Crystal record: Cu2InGaS4 (I-42m)

The starting structure is a calculated one from the Alexandria database (agm004852722).

We optimised the atoms and lattice with plane-wave HSE06 in VASP, keeping the symmetry. We then ran TASK (GPAW) on the result. For comparison we relaxed it with r2SCAN (VASP) and the machine-learned potential PET-OMAD-S.

Computing times, on virtual CPUs of a shared Intel Xeon server
Method | k-points | One run
HSE06 (VASP) | 3×3×3 | not given
r2SCAN (VASP) | 6×6×6 | not given
TASK (GPAW) | 6×6×6 | 3.6 min on 2 CPUs
mBJ (VASP) | 6×6×6 | not given
HSEsol (VASP) | 3×3×3 | not given
PET-OMAD-S | n/a | under 1 s on 1 CPU
One run is the wall time to compute the 8-atom cell from scratch, at fixed geometry with those k-points, plus any analysis of its bands, orbitals and charges, which differs between methods. Semilocal runs correct the energies, forces and stresses of HSE06 (VASP) and HSEsol (VASP) for a coarse k-mesh, and a single run's time leaves them out.

The formation energy's elemental references include the S8 molecule. TASK is a meta-GGA for band gaps, whose exchange depends strongly on the kinetic energy density, with LDA correlation. The HSE06 k-mesh is coarse, which can put its gap about 0.05 eV off.

data_Cu2InGaS4
_symmetry_space_group_name_H-M 'I-42m'
_symmetry_Int_Tables_number 121
_cell_length_a 5.451
_cell_length_b 5.451
_cell_length_c 10.927
_cell_angle_alpha 90
_cell_angle_beta 90
_cell_angle_gamma 90
loop_
_atom_site_label
_atom_site_fract_x
_atom_site_fract_y
_atom_site_fract_z
S1 0.2647 0.2647 0.1297
Cu1 0 0.5 0.25
Ga1 0 0 0.5
In1 0 0 0

In has 4 S at 2.48 Å; Ga has 4 S at 2.30 Å; Cu has 4 S at 2.34 Å.

Property | HSE06 | r2SCAN | PET-OMAD-S | TASK
Band gap (eV) | 1.47 | 0.61 | n/a | 1.08
Formation energy (eV/atom) | −0.669 | −0.682 | −0.561 | n/a
Volume per atom (Å³) | 20.29 | 19.83 | 19.46 | n/a
Bulk modulus (GPa) | n/a | n/a | 78 | n/a
Harmonic-mean electron mass (m_e) | 0.174 | 0.130 | n/a | 0.203
Harmonic-mean hole mass (m_e) | 0.44 | 0.36 | n/a | 0.55

In HSE06 the gap is direct; the valence edge is mainly Cu d and S p. LDA in the program GPAW disagrees on the band gap, giving 0.14 eV.

At 0 K, PBEsol in the program VASP finds no imaginary vibration at the zone centre.